Relaxed structures: Zr2V3Mn

In Zr2V3Mn, every Zr atom was replaced by Ti, Hf or Ta. Each began in the structure of Zr2V3Mn, and the atoms and the lattice relaxed within its symmetry.

Zr2V3Mn (R-3m), relaxed in r2SCAN+rVV10 (our DFT code):
{"group": "R-3m", "cell": {"a": 5.286, "c": 11.695}, "sites": [["Mn", "3a", 0, 0, 0], ["V", "9d", 0, 0.5, 0.5], ["Zr", "6c", 0, 0, 0.3736]]}

Zr2V3Mn (R-3m), relaxed in MS0 (VASP):
{"group": "R-3m", "cell": {"a": 5.311, "c": 11.591}, "sites": [["Mn", "3a", 0, 0, 0], ["V", "9d", 0, 0.5, 0.5], ["Zr", "6c", 0, 0, 0.3736]]}

Zr2V3Mn (R-3m), relaxed in HSE06 (our DFT code):
{"group": "R-3m", "cell": {"a": 5.332, "c": 11.432}, "sites": [["Mn", "3a", 0, 0, 0], ["V", "9d", 0, 0.5, 0.5], ["Zr", "6c", 0, 0, 0.3733]]}

Zr2V3Mn (R-3m), relaxed in HISS (our DFT code):
{"group": "R-3m", "cell": {"a": 5.365, "c": 11.25}, "sites": [["Mn", "3a", 0, 0, 0], ["V", "9d", 0, 0.5, 0.5], ["Zr", "6c", 0, 0, 0.3734]]}

Zr2V3Mn (R-3m), relaxed in LDA (SIESTA):
{"group": "R-3m", "cell": {"a": 5.153, "c": 11.737}, "sites": [["Mn", "3a", 0, 0, 0], ["V", "9d", 0, 0.5, 0.5], ["Zr", "6c", 0, 0, 0.374]]}

Ti2V3Mn (R-3m), relaxed in PBEsol (our DFT code):
{"group": "R-3m", "cell": {"a": 5.03, "c": 11.345}, "sites": [["Mn", "3a", 0, 0, 0], ["Ti", "6c", 0, 0, 0.3742], ["V", "9d", 0, 0.5, 0.5]]}

Ti2V3Mn (R-3m), relaxed in r2SCAN+rVV10 (our DFT code):
{"group": "R-3m", "cell": {"a": 5.085, "c": 11.285}, "sites": [["Mn", "3a", 0, 0, 0], ["Ti", "6c", 0, 0, 0.3741], ["V", "9d", 0, 0.5, 0.5]]}

Ti2V3Mn (R-3m), relaxed in HSE06 (our DFT code):
{"group": "R-3m", "cell": {"a": 5.105, "c": 11.108}, "sites": [["Mn", "3a", 0, 0, 0], ["Ti", "6c", 0, 0, 0.3741], ["V", "9d", 0, 0.5, 0.5]]}

Ti2V3Mn (R-3m), relaxed in HISS (our DFT code):
{"group": "R-3m", "cell": {"a": 5.111, "c": 10.989}, "sites": [["Mn", "3a", 0, 0, 0], ["Ti", "6c", 0, 0, 0.3742], ["V", "9d", 0, 0.5, 0.5]]}

Ti2V3Mn (R-3m), relaxed in LDA (SIESTA):
{"group": "R-3m", "cell": {"a": 4.982, "c": 11.255}, "sites": [["Mn", "3a", 0, 0, 0], ["Ti", "6c", 0, 0, 0.3744], ["V", "9d", 0, 0.5, 0.5]]}

Hf2V3Mn (R-3m), relaxed in PBEsol (our DFT code):
{"group": "R-3m", "cell": {"a": 5.15, "c": 11.846}, "sites": [["Hf", "6c", 0, 0, 0.374], ["Mn", "3a", 0, 0, 0], ["V", "9d", 0, 0.5, 0.5]]}

Hf2V3Mn (R-3m), relaxed in r2SCAN+rVV10 (our DFT code):
{"group": "R-3m", "cell": {"a": 5.221, "c": 11.721}, "sites": [["Hf", "6c", 0, 0, 0.3735], ["Mn", "3a", 0, 0, 0], ["V", "9d", 0, 0.5, 0.5]]}

Hf2V3Mn (R-3m), relaxed in MS0 (VASP):
{"group": "R-3m", "cell": {"a": 5.244, "c": 11.55}, "sites": [["Hf", "6c", 0, 0, 0.3735], ["Mn", "3a", 0, 0, 0], ["V", "9d", 0, 0.5, 0.5]]}

Hf2V3Mn (R-3m), relaxed in HSE06 (our DFT code):
{"group": "R-3m", "cell": {"a": 5.277, "c": 11.512}, "sites": [["Hf", "6c", 0, 0, 0.3729], ["Mn", "3a", 0, 0, 0], ["V", "9d", 0, 0.5, 0.5]]}

Hf2V3Mn (R-3m), relaxed in HISS (our DFT code):
{"group": "R-3m", "cell": {"a": 5.294, "c": 11.376}, "sites": [["Hf", "6c", 0, 0, 0.3728], ["Mn", "3a", 0, 0, 0], ["V", "9d", 0, 0.5, 0.5]]}

Hf2V3Mn (R-3m), relaxed in LDA (SIESTA):
{"group": "R-3m", "cell": {"a": 5.091, "c": 11.745}, "sites": [["Hf", "6c", 0, 0, 0.3741], ["Mn", "3a", 0, 0, 0], ["V", "9d", 0, 0.5, 0.5]]}

Ta2V3Mn (R-3m), relaxed in r2SCAN (our DFT code):
{"group": "R-3m", "cell": {"a": 5.017, "c": 11.905}, "sites": [["Mn", "3a", 0, 0, 0], ["Ta", "6c", 0, 0, 0.3746], ["V", "9d", 0, 0.5, 0.5]]}

Ta2V3Mn (R-3m), relaxed in r2SCAN+rVV10 (our DFT code):
{"group": "R-3m", "cell": {"a": 5.003, "c": 11.882}, "sites": [["Mn", "3a", 0, 0, 0], ["Ta", "6c", 0, 0, 0.3746], ["V", "9d", 0, 0.5, 0.5]]}

Ta2V3Mn (R-3m), relaxed in HSE06 (our DFT code):
{"group": "R-3m", "cell": {"a": 5.039, "c": 11.698}, "sites": [["Mn", "3a", 0, 0, 0], ["Ta", "6c", 0, 0, 0.3749], ["V", "9d", 0, 0.5, 0.5]]}

Ta2V3Mn (R-3m), relaxed in HISS (our DFT code):
{"group": "R-3m", "cell": {"a": 5.051, "c": 11.56}, "sites": [["Mn", "3a", 0, 0, 0], ["Ta", "6c", 0, 0, 0.3752], ["V", "9d", 0, 0.5, 0.5]]}

Ta2V3Mn (R-3m), relaxed in LDA (SIESTA):
{"group": "R-3m", "cell": {"a": 4.924, "c": 11.816}, "sites": [["Mn", "3a", 0, 0, 0], ["Ta", "6c", 0, 0, 0.3743], ["V", "9d", 0, 0.5, 0.5]]}

Ta2V3Mn (R-3m), held on the lattice of Zr2V3Mn, relaxed in r2SCAN (our DFT code):
{"group": "R-3m", "cell": {"a": 5.302, "c": 11.719}, "sites": [["Mn", "3a", 0, 0, 0], ["Ta", "6c", 0, 0, 0.3754], ["V", "9d", 0, 0.5, 0.5]]}

Ta2V3Mn (R-3m), held on the lattice of Zr2V3Mn, relaxed in PBEsol (our DFT code):
{"group": "R-3m", "cell": {"a": 5.203, "c": 11.821}, "sites": [["Mn", "3a", 0, 0, 0], ["Ta", "6c", 0, 0, 0.375], ["V", "9d", 0, 0.5, 0.5]]}

Ta2V3Mn (R-3m), held on the lattice of Zr2V3Mn, relaxed in r2SCAN+rVV10 (our DFT code):
{"group": "R-3m", "cell": {"a": 5.285, "c": 11.695}, "sites": [["Mn", "3a", 0, 0, 0], ["Ta", "6c", 0, 0, 0.3754], ["V", "9d", 0, 0.5, 0.5]]}

Ta2V3Mn (R-3m), held on the lattice of Zr2V3Mn, relaxed in HSE06 (our DFT code):
{"group": "R-3m", "cell": {"a": 5.332, "c": 11.431}, "sites": [["Mn", "3a", 0, 0, 0], ["Ta", "6c", 0, 0, 0.3751], ["V", "9d", 0, 0.5, 0.5]]}

Ta2V3Mn (R-3m), held on the lattice of Zr2V3Mn, relaxed in HISS (our DFT code):
{"group": "R-3m", "cell": {"a": 5.365, "c": 11.252}, "sites": [["Mn", "3a", 0, 0, 0], ["Ta", "6c", 0, 0, 0.3744], ["V", "9d", 0, 0.5, 0.5]]}

Ta2V3Mn (R-3m), held on the lattice of Zr2V3Mn, relaxed in LDA (SIESTA):
{"group": "R-3m", "cell": {"a": 5.153, "c": 11.738}, "sites": [["Mn", "3a", 0, 0, 0], ["Ta", "6c", 0, 0, 0.375], ["V", "9d", 0, 0.5, 0.5]]}
